Relaxed structures: BaSr3S4

Films of BaSr3S4 with (110) faces were cut to different thicknesses. Each has the bulk's composition, and bare surfaces. Indices refer to the conventional cell of the ordered crystal (P4/mmm). On the cubic axes of the simpler crystal in which Sr and Ba aren't told apart, (110) is of the type {100}. The in-plane lattice was held at the bulk's, and all atoms relaxed.

BaSr3S4 (P4/mmm), relaxed in r2SCAN+D3(BJ):
{"group": "P4/mmm", "cell": {"a": 4.33, "c": 12.218}, "sites": [["Ba", "1a", 0, 0, 0], ["S", "1c", 0.5, 0.5, 0], ["S", "1d", 0.5, 0.5, 0.5], ["S", "2g", 0, 0, 0.2569], ["Sr", "1b", 0, 0, 0.5], ["Sr", "2h", 0.5, 0.5, 0.2546]]}

The (110) surface of BaSr3S4 (P4/mmm), 6.1 Å film, relaxed in HSE06:
16
Lattice="12.2621 0 0 0 6.1458 0 0 0 16.0392" pbc="T T F"
Ba 0 3.073 6.41
S 0 0 6.514
S 6.131 0 6.505
S 3.15 3.073 6.504
S 9.112 3.073 6.504
Sr 3.109 0 6.616
Sr 9.153 0 6.616
Sr 6.131 3.073 6.596
Sr 6.131 0 9.443
Sr 3.109 3.073 9.424
Sr 9.153 3.073 9.424
S 3.15 0 9.535
S 9.112 0 9.535
S 0 3.073 9.525
S 6.131 3.073 9.534
Ba 0 0 9.629

The (110) surface of BaSr3S4 (P4/mmm), 6.1 Å film, relaxed in PBEsol:
16
Lattice="12.1261 0 0 0 6.0785 0 0 0 16.0392" pbc="T T F"
Ba 0 3.039 6.412
S 6.063 0 6.527
S 3.112 3.039 6.52
S 9.014 3.039 6.52
S 0 0 6.557
Sr 3.071 0 6.63
Sr 9.056 0 6.63
Sr 6.063 3.039 6.605
Sr 6.063 0 9.434
Sr 3.071 3.039 9.409
Sr 9.056 3.039 9.409
S 3.112 0 9.519
S 9.014 0 9.519
S 0 3.039 9.482
S 6.063 3.039 9.513
Ba 0 0 9.627

The (110) surface of BaSr3S4 (P4/mmm), 6.1 Å film, relaxed in r2SCAN:
16
Lattice="12.2822 0 0 0 6.1558 0 0 0 16.0392" pbc="T T F"
Ba 0 3.078 6.396
S 0 0 6.517
S 6.141 0 6.506
S 3.157 3.078 6.505
S 9.125 3.078 6.505
Sr 3.113 0 6.611
Sr 9.169 0 6.611
Sr 6.141 3.078 6.59
Sr 6.141 0 9.449
Sr 3.113 3.078 9.428
Sr 9.169 3.078 9.428
S 3.157 0 9.534
S 9.125 0 9.534
S 0 3.078 9.523
S 6.141 3.078 9.533
Ba 0 0 9.643

The (110) surface of BaSr3S4 (P4/mmm), 6.1 Å film, relaxed in r2SCAN+D3(BJ):
16
Lattice="12.2178 0 0 0 6.1234 0 0 0 16.0392" pbc="T T F"
Ba 0 3.062 6.387
S 0 0 6.524
S 6.109 0 6.508
S 3.139 3.062 6.504
S 9.078 3.062 6.504
Sr 3.094 0 6.611
Sr 9.124 0 6.611
Sr 6.109 3.062 6.588
Sr 3.094 3.062 9.428
Sr 9.124 3.062 9.428
S 3.139 0 9.535
Sr 6.109 0 9.451
S 9.078 0 9.535
S 0 3.062 9.515
S 6.109 3.062 9.532
Ba 0 0 9.652

The (110) surface of BaSr3S4 (P4/mmm), 9.1 Å film, relaxed in HSE06:
24
Lattice="12.2621 0 0 0 6.1458 0 0 0 19.0785" pbc="T T F"
S 0 0 6.377
Ba 0 3.073 6.365
S 6.131 0 6.523
S 3.15 3.073 6.533
S 9.112 3.073 6.533
Sr 3.124 0 6.591
Sr 9.138 0 6.591
Sr 6.131 3.073 6.605
Ba 0 0 9.539
S 3.138 0 9.539
Sr 6.131 0 9.539
S 9.124 0 9.539
S 0 3.073 9.539
Sr 3.088 3.073 9.539
S 6.131 3.073 9.539
Sr 9.174 3.073 9.539
Sr 3.124 0 12.487
Sr 9.138 0 12.487
S 3.15 3.073 12.546
Sr 6.131 3.073 12.473
S 9.112 3.073 12.546
S 6.131 0 12.556
S 0 0 12.701
Ba 0 3.073 12.714

The (110) surface of BaSr3S4 (P4/mmm), 9.1 Å film, relaxed in PBEsol:
24
Lattice="12.1261 0 0 0 6.0785 0 0 0 19.0785" pbc="T T F"
S 0 0 6.42
Ba 0 3.039 6.396
Sr 3.086 0 6.621
S 6.063 0 6.557
Sr 9.04 0 6.621
S 3.111 3.039 6.569
Sr 6.063 3.039 6.634
S 9.015 3.039 6.569
Ba 0 0 9.539
S 3.103 0 9.539
Sr 6.063 0 9.539
S 9.023 0 9.539
S 0 3.039 9.539
Sr 3.052 3.039 9.539
S 6.063 3.039 9.539
Sr 9.074 3.039 9.539
Sr 6.063 3.039 12.444
Sr 3.086 0 12.457
S 6.063 0 12.521
Sr 9.04 0 12.457
S 3.111 3.039 12.51
S 9.015 3.039 12.51
S 0 0 12.658
Ba 0 3.039 12.682

The (110) surface of BaSr3S4 (P4/mmm), 9.1 Å film, relaxed in r2SCAN:
24
Lattice="12.2822 0 0 0 6.1558 0 0 0 19.0785" pbc="T T F"
Ba 0 3.078 6.349
S 0 0 6.372
S 6.141 0 6.52
S 3.156 3.078 6.531
S 9.126 3.078 6.531
Sr 3.129 0 6.584
Sr 9.154 0 6.584
Sr 6.141 3.078 6.599
Ba 0 0 9.539
S 3.146 0 9.539
Sr 6.141 0 9.539
S 9.137 0 9.539
S 0 3.078 9.539
Sr 3.092 3.078 9.539
S 6.141 3.078 9.539
Sr 9.19 3.078 9.539
Sr 3.129 0 12.494
Sr 9.154 0 12.494
S 3.156 3.078 12.548
Sr 6.141 3.078 12.48
S 9.126 3.078 12.548
S 6.141 0 12.558
S 0 0 12.707
Ba 0 3.078 12.73

The (110) surface of BaSr3S4 (P4/mmm), 9.1 Å film, relaxed in r2SCAN+D3(BJ):
24
Lattice="12.2178 0 0 0 6.1234 0 0 0 19.0785" pbc="T T F"
S 0 0 6.38
Ba 0 3.062 6.351
S 6.109 0 6.527
S 3.138 3.062 6.539
S 9.08 3.062 6.539
Sr 3.11 0 6.59
Sr 9.108 0 6.59
Sr 6.109 3.062 6.604
Ba 0 0 9.539
S 3.129 0 9.539
Sr 6.109 0 9.539
S 9.088 0 9.539
S 0 3.062 9.539
Sr 3.074 3.062 9.539
S 6.109 3.062 9.539
Sr 9.144 3.062 9.539
Sr 3.11 0 12.488
Sr 9.108 0 12.488
S 3.138 3.062 12.54
Sr 6.109 3.062 12.474
S 9.08 3.062 12.54
S 6.109 0 12.551
S 0 0 12.698
Ba 0 3.062 12.727

The (110) surface of BaSr3S4 (P4/mmm), 12.2 Å film, relaxed in HSE06:
32
Lattice="12.2621 0 0 0 6.1458 0 0 0 22.1177" pbc="T T F"
S 0 0 6.345
Ba 0 3.073 6.304
S 6.131 0 6.534
S 3.155 3.073 6.526
S 9.108 3.073 6.526
Sr 3.128 0 6.598
Sr 9.134 0 6.598
Sr 6.131 3.073 6.615
S 0 3.073 9.441
Ba 0 0 9.489
Sr 6.131 0 9.545
Sr 3.097 3.073 9.517
Sr 9.165 3.073 9.517
S 3.137 0 9.55
S 9.126 0 9.55
S 6.131 3.073 9.557
Sr 3.097 0 12.601
S 6.131 0 12.561
Sr 9.165 0 12.601
Ba 0 3.073 12.628
S 3.137 3.073 12.567
Sr 6.131 3.073 12.573
S 9.126 3.073 12.567
S 0 0 12.677
Sr 6.131 0 15.503
Sr 3.128 3.073 15.52
Sr 9.134 3.073 15.52
S 3.155 0 15.592
S 9.108 0 15.592
S 6.131 3.073 15.584
Ba 0 0 15.814
S 0 3.073 15.773

The (110) surface of BaSr3S4 (P4/mmm), 12.2 Å film, relaxed in PBEsol:
32
Lattice="12.1261 0 0 0 6.0785 0 0 0 22.1177" pbc="T T F"
Ba 0 3.039 6.345
S 0 0 6.413
Sr 3.089 0 6.647
S 6.063 0 6.586
Sr 9.038 0 6.647
S 3.115 3.039 6.578
S 9.011 3.039 6.578
Sr 6.063 3.039 6.659
S 0 3.039 9.447
Ba 0 0 9.515
Sr 3.061 3.039 9.535
Sr 9.066 3.039 9.535
S 3.101 0 9.569
Sr 6.063 0 9.564
S 9.025 0 9.569
S 6.063 3.039 9.572
S 6.063 0 12.546
S 3.101 3.039 12.548
S 9.025 3.039 12.548
Sr 3.061 0 12.583
Sr 9.066 0 12.583
Ba 0 3.039 12.603
Sr 6.063 3.039 12.554
S 0 0 12.671
S 3.115 0 15.54
Sr 6.063 0 15.459
S 9.011 0 15.54
Sr 3.089 3.039 15.471
S 6.063 3.039 15.532
Sr 9.038 3.039 15.471
S 0 3.039 15.705
Ba 0 0 15.773

The (110) surface of BaSr3S4 (P4/mmm), 12.2 Å film, relaxed in r2SCAN:
32
Lattice="12.2822 0 0 0 6.1558 0 0 0 22.1177" pbc="T T F"
S 0 0 6.338
Ba 0 3.078 6.283
S 6.141 0 6.53
S 3.16 3.078 6.522
S 9.122 3.078 6.522
Sr 3.132 0 6.59
Sr 9.15 0 6.59
Sr 6.141 3.078 6.606
S 0 3.078 9.435
Ba 0 0 9.488
S 3.144 0 9.549
Sr 6.141 0 9.545
S 9.139 0 9.549
Sr 3.101 3.078 9.517
Sr 9.181 3.078 9.517
S 6.141 3.078 9.555
Sr 3.101 0 12.601
S 6.141 0 12.563
Sr 9.181 0 12.601
Ba 0 3.078 12.63
S 3.144 3.078 12.569
Sr 6.141 3.078 12.573
S 9.139 3.078 12.569
S 0 0 12.683
Sr 6.141 0 15.511
Sr 3.132 3.078 15.528
Sr 9.15 3.078 15.528
S 3.16 0 15.595
S 9.122 0 15.595
S 6.141 3.078 15.588
Ba 0 0 15.835
S 0 3.078 15.78

The (110) surface of BaSr3S4 (P4/mmm), 12.2 Å film, relaxed in r2SCAN+D3(BJ):
32
Lattice="12.2178 0 0 0 6.1234 0 0 0 22.1177" pbc="T T F"
Ba 0 3.062 6.289
S 0 0 6.355
S 6.109 0 6.544
S 3.142 3.062 6.537
S 9.076 3.062 6.537
Sr 3.113 0 6.604
Sr 9.105 0 6.604
Sr 6.109 3.062 6.619
S 0 3.062 9.437
Ba 0 0 9.497
Sr 3.084 3.062 9.524
Sr 9.134 3.062 9.524
S 3.127 0 9.557
Sr 6.109 0 9.552
S 9.091 0 9.557
S 6.109 3.062 9.561
Sr 3.084 0 12.594
S 6.109 0 12.557
Sr 9.134 0 12.594
Ba 0 3.062 12.62
S 3.127 3.062 12.561
Sr 6.109 3.062 12.565
S 9.091 3.062 12.561
S 0 0 12.68
Sr 6.109 0 15.499
Sr 3.113 3.062 15.514
Sr 9.105 3.062 15.514
S 3.142 0 15.581
S 9.076 0 15.581
S 6.109 3.062 15.573
Ba 0 0 15.828
S 0 3.062 15.763

The (110) surface of BaSr3S4 (P4/mmm), 15.2 Å film, relaxed in HSE06:
40
Lattice="12.2621 0 0 0 6.1458 0 0 0 25.1569" pbc="T T F"
S 0 0 6.298
Ba 0 3.073 6.274
S 6.131 0 6.533
S 3.156 3.073 6.523
S 9.106 3.073 6.523
Sr 3.133 0 6.586
Sr 9.129 0 6.586
Sr 6.131 3.073 6.618
Ba 0 0 9.438
S 0 3.073 9.411
S 3.14 0 9.542
Sr 6.131 0 9.549
S 9.122 0 9.542
Sr 3.098 3.073 9.518
Sr 9.164 3.073 9.518
S 6.131 3.073 9.562
S 0 0 12.578
Sr 3.109 0 12.578
S 6.131 0 12.578
Sr 9.153 0 12.578
Ba 0 3.073 12.578
S 3.136 3.073 12.578
Sr 6.131 3.073 12.578
S 9.126 3.073 12.578
S 3.14 0 15.615
Sr 6.131 0 15.608
S 9.122 0 15.615
Sr 3.098 3.073 15.639
S 6.131 3.073 15.595
Sr 9.164 3.073 15.639
Ba 0 0 15.719
S 0 3.073 15.746
Sr 6.131 3.073 18.539
Sr 3.133 0 18.571
S 6.131 0 18.623
Sr 9.129 0 18.571
S 3.156 3.073 18.634
S 9.106 3.073 18.634
S 0 0 18.859
Ba 0 3.073 18.883

The (110) surface of BaSr3S4 (P4/mmm), 15.2 Å film, relaxed in PBEsol:
40
Lattice="12.1261 0 0 0 6.0785 0 0 0 25.1569" pbc="T T F"
Ba 0 3.039 6.335
S 0 0 6.376
S 6.063 0 6.603
S 3.115 3.039 6.594
S 9.011 3.039 6.594
Sr 3.094 0 6.652
Sr 9.033 0 6.652
Sr 6.063 3.039 6.682
S 0 3.039 9.44
Ba 0 0 9.473
S 3.104 0 9.578
Sr 6.063 0 9.585
S 9.022 0 9.578
Sr 3.061 3.039 9.555
S 6.063 3.039 9.596
Sr 9.065 3.039 9.555
S 0 0 12.578
Sr 3.072 0 12.578
S 6.063 0 12.578
Sr 9.054 0 12.578
Ba 0 3.039 12.578
S 3.1 3.039 12.578
Sr 6.063 3.039 12.578
S 9.026 3.039 12.578
S 3.104 0 15.579
Sr 6.063 0 15.572
S 9.022 0 15.579
Sr 3.061 3.039 15.602
S 6.063 3.039 15.561
Sr 9.065 3.039 15.602
Ba 0 0 15.684
S 0 3.039 15.717
Sr 3.094 0 18.505
Sr 9.033 0 18.505
Sr 6.063 3.039 18.475
S 6.063 0 18.554
S 3.115 3.039 18.563
S 9.011 3.039 18.563
S 0 0 18.781
Ba 0 3.039 18.822

The (110) surface of BaSr3S4 (P4/mmm), 15.2 Å film, relaxed in r2SCAN:
40
Lattice="12.2822 0 0 0 6.1558 0 0 0 25.1569" pbc="T T F"
S 0 0 6.285
Ba 0 3.078 6.25
S 6.141 0 6.528
S 3.161 3.078 6.517
S 9.121 3.078 6.517
Sr 3.137 0 6.575
Sr 9.145 0 6.575
Sr 6.141 3.078 6.608
Ba 0 0 9.431
S 0 3.078 9.403
S 3.147 0 9.538
Sr 6.141 0 9.547
S 9.136 0 9.538
Sr 3.102 3.078 9.516
Sr 9.18 3.078 9.516
S 6.141 3.078 9.558
S 0 0 12.578
Sr 3.113 0 12.578
S 6.141 0 12.578
Sr 9.169 0 12.578
Ba 0 3.078 12.578
S 3.143 3.078 12.578
Sr 6.141 3.078 12.578
S 9.139 3.078 12.578
S 3.147 0 15.619
Sr 6.141 0 15.61
S 9.136 0 15.619
Sr 3.102 3.078 15.641
S 6.141 3.078 15.599
Sr 9.18 3.078 15.641
Ba 0 0 15.726
S 0 3.078 15.754
Sr 6.141 3.078 18.549
Sr 3.137 0 18.581
S 6.141 0 18.629
Sr 9.145 0 18.581
S 3.161 3.078 18.639
S 9.121 3.078 18.639
S 0 0 18.871
Ba 0 3.078 18.907

The (110) surface of BaSr3S4 (P4/mmm), 15.2 Å film, relaxed in r2SCAN+D3(BJ):
40
Lattice="12.2178 0 0 0 6.1234 0 0 0 25.1569" pbc="T T F"
S 0 0 6.306
Ba 0 3.062 6.264
S 3.143 3.062 6.541
S 9.075 3.062 6.541
Sr 3.118 0 6.597
S 6.109 0 6.55
Sr 9.1 0 6.597
Sr 6.109 3.062 6.629
Ba 0 0 9.444
S 0 3.062 9.414
Sr 3.084 3.062 9.532
Sr 9.134 3.062 9.532
S 3.13 0 9.554
Sr 6.109 0 9.563
S 9.088 0 9.554
S 6.109 3.062 9.573
S 0 0 12.578
Sr 3.095 0 12.578
S 6.109 0 12.578
Sr 9.122 0 12.578
Ba 0 3.062 12.578
S 3.126 3.062 12.578
Sr 6.109 3.062 12.578
S 9.091 3.062 12.578
S 3.13 0 15.603
Sr 6.109 0 15.594
S 9.088 0 15.603
Sr 3.084 3.062 15.625
S 6.109 3.062 15.584
Sr 9.134 3.062 15.625
Ba 0 0 15.713
S 0 3.062 15.743
Sr 6.109 3.062 18.528
Sr 3.118 0 18.56
S 6.109 0 18.606
Sr 9.1 0 18.56
S 3.143 3.062 18.616
S 9.075 3.062 18.616
S 0 0 18.851
Ba 0 3.062 18.893
